Relaxed structures: MnNbP2

Films of MnNbP2 with (10-10) faces were cut to different thicknesses. Each has the bulk's composition, and bare surfaces. Indices refer to the conventional cell of the ordered crystal (P-3m1). The in-plane lattice was held at the bulk's, and all atoms relaxed.

The (10-10) surface of MnNbP2 (P-3m1), 5.6 Å film, spin-polarized, relaxed in PBEsol (Quantum ESPRESSO):
8
Lattice="3.2627 0 0 0 6.0197 0 0 0 17.7076" pbc="T T F"
P 0 1.33 6.394
Mn 1.631 0.091 7.511
Nb 1.631 2.86 7.519
P 0 4.615 8.236
P 1.631 1.405 9.472
Nb 0 3.159 10.189
Mn 0 5.929 10.196
P 1.631 4.69 11.314

The (10-10) surface of MnNbP2 (P-3m1), 8.5 Å film, spin-polarized, relaxed in PBEsol (Quantum ESPRESSO):
12
Lattice="3.2627 0 0 0 6.0197 0 0 0 20.5322" pbc="T T F"
P 0 1.375 6.41
Mn 1.631 0.055 7.458
Nb 1.631 2.902 7.526
P 0 4.654 8.323
P 1.631 1.344 9.36
Mn 0 0 10.266
Nb 0 3.01 10.266
P 1.631 4.676 11.172
P 0 1.366 12.21
Nb 1.631 3.118 13.006
Mn 1.631 5.964 13.074
P 0 4.645 14.122

The (10-10) surface of MnNbP2 (P-3m1), 11.3 Å film, spin-polarized, relaxed in PBEsol (Quantum ESPRESSO):
16
Lattice="3.2627 0 0 0 6.0197 0 0 0 23.3568" pbc="T T F"
P 0 1.33 6.436
Mn 1.631 0.064 7.53
Nb 1.631 2.901 7.516
P 0 4.616 8.294
P 1.631 1.388 9.375
Mn 0 6 10.17
Nb 0 3.04 10.299
P 1.631 4.748 11.231
P 0 1.272 12.126
Nb 1.631 2.98 13.058
Mn 1.631 0.02 13.186
P 0 4.631 13.982
P 1.631 1.404 15.062
Nb 0 3.119 15.841
Mn 0 5.956 15.827
P 1.631 4.69 16.921
